Relaxed structures: W8Cr

Films of W8Cr were cut with (100) or (110) faces. Each has the bulk's composition, and bare surfaces. The in-plane lattice was held at the bulk's, and all atoms relaxed.

The (100) surface of W8Cr (I4/mmm), 9.4 Å film, relaxed in r2SCAN:
18
Lattice="9.4086 0 0 0 3.145 0 0 0 20.8364" pbc="T T F"
W 0 0 6.63
W 3.44 0 6.678
W 5.969 0 6.678
W 1.583 1.572 7.997
W 7.826 1.572 7.997
Cr 4.704 1.572 8.178
W 0 0 9.624
W 3.156 0 9.639
W 6.252 0 9.639
W 1.548 1.572 11.197
W 4.704 1.572 11.213
W 7.861 1.572 11.197
Cr 0 0 12.659
W 3.122 0 12.839
W 6.287 0 12.839
W 1.264 1.572 14.158
W 4.704 1.572 14.206
W 8.144 1.572 14.158

The (100) surface of W8Cr (I4/mmm), 9.4 Å film, relaxed in PBEsol:
18
Lattice="9.3612 0 0 0 3.1323 0 0 0 20.8364" pbc="T T F"
W 0 0 6.639
W 3.409 0 6.701
W 5.952 0 6.701
W 1.58 1.566 8.008
W 7.781 1.566 8.008
Cr 4.681 1.566 8.193
W 0 0 9.618
W 3.14 0 9.642
W 6.221 0 9.642
W 1.541 1.566 11.195
W 4.681 1.566 11.218
W 7.82 1.566 11.195
Cr 0 0 12.644
W 3.101 0 12.828
W 6.261 0 12.828
W 1.271 1.566 14.135
W 8.09 1.566 14.135
W 4.681 1.566 14.197

The (100) surface of W8Cr (I4/mmm), 9.4 Å film, relaxed in r2SCAN+rVV10:
18
Lattice="9.3864 0 0 0 3.1368 0 0 0 20.8364" pbc="T T F"
W 0 0 6.632
W 3.428 0 6.682
W 5.958 0 6.682
W 1.58 1.568 8.002
W 7.806 1.568 8.002
Cr 4.693 1.568 8.184
W 0 0 9.623
W 3.149 0 9.64
W 6.237 0 9.64
W 1.544 1.568 11.196
W 4.693 1.568 11.213
W 7.842 1.568 11.196
Cr 0 0 12.653
W 3.113 0 12.834
W 6.273 0 12.834
W 1.265 1.568 14.154
W 4.693 1.568 14.204
W 8.122 1.568 14.154

The (110) surface of W8Cr (I4/mmm), 13.2 Å film, relaxed in r2SCAN:
18
Lattice="3.145 0 0 -1.5725 6.6529 0 0 0 24.0073" pbc="T T F"
W 1.572 2.202 6.536
W 0 4.451 6.536
W 0 0 6.614
Cr 1.572 0 8.678
W 0 2.182 8.665
W 1.572 4.471 8.665
W 0 0 10.86
W 1.572 2.205 10.882
W 0 4.448 10.882
W 1.572 0 13.147
W 0 2.205 13.125
W 1.572 4.448 13.125
Cr 0 0 15.33
W 1.572 2.182 15.343
W 0 4.471 15.343
W 1.572 0 17.394
W 0 2.202 17.472
W 1.572 4.451 17.472

The (110) surface of W8Cr (I4/mmm), 13.2 Å film, relaxed in PBEsol:
18
Lattice="3.1323 0 0 -1.5662 6.6194 0 0 0 24.0073" pbc="T T F"
W 0 0 6.645
W 1.566 2.194 6.562
W 0 4.425 6.562
Cr 1.566 0 8.692
W 0 2.172 8.683
W 1.566 4.447 8.683
W 0 0 10.866
W 1.566 2.194 10.887
W 0 4.426 10.887
W 1.566 0 13.142
W 0 2.194 13.12
W 1.566 4.426 13.12
Cr 0 0 15.315
W 1.566 2.172 15.324
W 0 4.447 15.324
W 1.566 0 17.362
W 0 2.194 17.445
W 1.566 4.425 17.445

The (110) surface of W8Cr (I4/mmm), 13.2 Å film, relaxed in r2SCAN+rVV10:
18
Lattice="3.1368 0 0 -1.5684 6.6372 0 0 0 24.0073" pbc="T T F"
W 1.568 2.197 6.543
W 0 4.44 6.543
W 0 0 6.622
Cr 1.568 0 8.686
W 0 2.176 8.673
W 1.568 4.461 8.673
W 0 0 10.862
W 1.568 2.2 10.885
W 0 4.437 10.885
W 1.568 0 13.145
W 0 2.2 13.122
W 1.568 4.437 13.122
Cr 0 0 15.321
W 1.568 2.176 15.335
W 0 4.461 15.335
W 1.568 0 17.385
W 0 2.197 17.464
W 1.568 4.44 17.464
